Crystal record: IrPtAl2 (Cmmm)

The starting structure is a calculated one from the Alexandria database (agm003168928).

How was it computed?
Our DFT code relaxed the cell in r2SCAN, with our DFT code's soft PAW datasets, plane waves to 500 eV, Gaussian smearing of 0.1 eV. A copy was also relaxed with the hybrid HSE06 (our DFT code).

Computing times, on virtual CPUs of a shared AMD EPYC server
Method | k-points | One run
r2SCAN (our DFT code) | 8×8×12 | 30 s on 1 CPU
r2SCAN (VASP) | 8×8×12 | not given
r2SCAN+SOC (our DFT code) | 8×8×12 | 52 s on 1 CPU
HSE06 (our DFT code) | 7×7×10 | 43 s on 2 CPUs
HSEsol (our DFT code) | 7×7×10 | 40 s on 2 CPUs
One run is the wall time to compute the 4-atom cell from scratch, at fixed geometry with those k-points, plus any analysis of its bands, orbitals and charges, which differs between methods.

The plasma energy is the unscreened one, from the bands' slopes on the Fermi surface, which was sampled on a fine grid of its own, and not on the k-mesh. It is not the plasmon's energy, which is shifted by transitions between bands. Among metals that have been measured, Drude fits to optical data mostly come within 10% of such values for simple and noble metals. They are up to about 40% lower for transition metals and their compounds, and lower still for strongly correlated ones. The mean over directions is a root mean square. Spin-orbit coupling can matter with Ir and Pt: in tests on metals with 5d elements, it lowered the plasma energy by 5% typically and 17% at most. The product ρλ of resistivity and mean free path follows from the Fermi surface alone, which was sampled on a fine grid of its own, and not on the k-mesh. It assumes one mean free path λ for all electrons, and gives neither ρ nor λ by itself. The smaller it is, the less resistivity a thin film's or wire's surfaces add. As a guide to real films it is rough: among metals that have been measured, fits to resistivity against thickness match it for some, and are larger for most, at times tenfold. The mean over directions is a harmonic one. Spin-orbit coupling can matter with Ir and Pt: in tests on W and Pt, it raised ρλ by 10 to 25%. HSE06 tends to make a metal's bands too wide and its moments too large, so a GGA is often nearer to measurement.

Where are the atoms?
The crystal is orthorhombic (Cmmm). Its primitive cell in fractional coordinates:
a, b, c = 4.417, 4.417, 2.893 Å; α, β, γ = 90°, 90°, 99.33°
Al 0 0.5 0.5
Al 0.5 0 0.5
Ir 0 0 0
Pt 0.5 0.5 0

What does the calculation predict?
Property | r2SCAN | HSE06
Formation energy (eV/atom) | −1.008 | −1.124
Volume per atom (Å³) | 13.92 | 13.85
Drude plasma energy (mean over directions), in eV | 6.76 | n/a
Resistivity times mean free path, ρλ (mean over directions), in 10⁻¹⁶ Ω m² | 12.1 | n/a

It has no band gap in r2SCAN. It has none in HSE06 or HSEsol either.

What is known of its stability?
At 0 K, PBEsol in our DFT code finds an imaginary vibration in a supercell of 180 atoms, which may only come from too few k-points, though N12 in the program VASP finds no imaginary vibration at the zone centre.